Relaxed structures: Ba4PtPd2

In Ba4PtPd2, one Pt atom in 4 was replaced by Al or Au. All runs used one cell of 28 atoms, in which the atoms and the lattice relaxed.

Ba4PtPd2 (I-42d), relaxed in HSE06:
{"group": "I-42d", "cell": {"a": 9.833, "c": 9.842}, "sites": [["Ba", "16e", 0.0592, 0.1906, 0.3113], ["Pd", "8d", 0.1225, 0.25, 0.625], ["Pt", "4a", 0, 0, 0]]}

Al substituting for Pt in Ba4PtPd2 (I-42d), 1 in 4, relaxed in r2SCAN:
{"group": "P-4", "cell": {"a": 9.841, "c": 9.806}, "sites": [["Al", "1a", 0, 0, 0], ["Ba", "4h", 0.0609, 0.8057, 0.6868], ["Ba", "4h", 0.0677, 0.6736, 0.065], ["Ba", "4h", 0.1918, 0.439, 0.4395], ["Ba", "4h", 0.3116, 0.4383, 0.8115], ["Pd", "4h", 0.1287, 0.7473, 0.3752], ["Pd", "4h", 0.2503, 0.3704, 0.1252], ["Pt", "1d", 0.5, 0.5, 0.5], ["Pt", "2g", 0, 0.5, 0.752]]}

Al substituting for Pt in Ba4PtPd2 (I-42d), 1 in 4, relaxed in PBEsol:
{"group": "P-4", "cell": {"a": 9.63, "c": 9.581}, "sites": [["Al", "1a", 0, 0, 0], ["Ba", "4h", 0.0636, 0.8073, 0.6859], ["Ba", "4h", 0.0708, 0.6709, 0.0613], ["Ba", "4h", 0.1893, 0.4379, 0.4402], ["Ba", "4h", 0.3132, 0.437, 0.8094], ["Pd", "4h", 0.1262, 0.7487, 0.3723], ["Pd", "4h", 0.2485, 0.3672, 0.1244], ["Pt", "1d", 0.5, 0.5, 0.5], ["Pt", "2g", 0, 0.5, 0.7511]]}

Al substituting for Pt in Ba4PtPd2 (I-42d), 1 in 4, relaxed in HSE06:
{"group": "P-4", "cell": {"a": 9.913, "c": 9.885}, "sites": [["Al", "1a", 0, 0, 0], ["Ba", "4h", 0.0592, 0.8045, 0.6876], ["Ba", "4h", 0.0663, 0.6757, 0.066], ["Ba", "4h", 0.1933, 0.44, 0.4389], ["Ba", "4h", 0.3104, 0.4394, 0.8123], ["Pd", "4h", 0.1296, 0.7468, 0.3759], ["Pd", "4h", 0.25, 0.3709, 0.1251], ["Pt", "1d", 0.5, 0.5, 0.5], ["Pt", "2g", 0, 0.5, 0.7532]]}

Au substituting for Pt in Ba4PtPd2 (I-42d), 1 in 4, relaxed in r2SCAN:
{"group": "P-4", "cell": {"a": 9.811, "c": 9.768}, "sites": [["Au", "1a", 0, 0, 0], ["Ba", "4h", 0.0608, 0.8074, 0.6848], ["Ba", "4h", 0.0653, 0.6803, 0.0614], ["Ba", "4h", 0.1903, 0.4401, 0.4376], ["Ba", "4h", 0.3107, 0.4405, 0.8103], ["Pd", "4h", 0.1226, 0.7501, 0.3726], ["Pd", "4h", 0.2477, 0.3718, 0.1235], ["Pt", "1d", 0.5, 0.5, 0.5], ["Pt", "2g", 0, 0.5, 0.7531]]}

Au substituting for Pt in Ba4PtPd2 (I-42d), 1 in 4, relaxed in PBEsol:
{"group": "P-4", "cell": {"a": 9.603, "c": 9.563}, "sites": [["Au", "1a", 0, 0, 0], ["Ba", "4h", 0.0631, 0.8093, 0.6861], ["Ba", "4h", 0.0671, 0.6788, 0.0593], ["Ba", "4h", 0.1882, 0.4386, 0.4395], ["Ba", "4h", 0.3127, 0.4385, 0.8086], ["Pd", "4h", 0.1227, 0.7504, 0.372], ["Pd", "4h", 0.2477, 0.3715, 0.1237], ["Pt", "1d", 0.5, 0.5, 0.5], ["Pt", "2g", 0, 0.5, 0.7528]]}

Au substituting for Pt in Ba4PtPd2 (I-42d), 1 in 4, relaxed in HSE06:
{"group": "P-4", "cell": {"a": 9.89, "c": 9.845}, "sites": [["Au", "1a", 0, 0, 0], ["Ba", "4h", 0.0594, 0.8058, 0.6841], ["Ba", "4h", 0.0642, 0.681, 0.0621], ["Ba", "4h", 0.1919, 0.4414, 0.4369], ["Ba", "4h", 0.3094, 0.4418, 0.8111], ["Pd", "4h", 0.1222, 0.7499, 0.3727], ["Pd", "4h", 0.2476, 0.3719, 0.1235], ["Pt", "1d", 0.5, 0.5, 0.5], ["Pt", "2g", 0, 0.5, 0.7551]]}
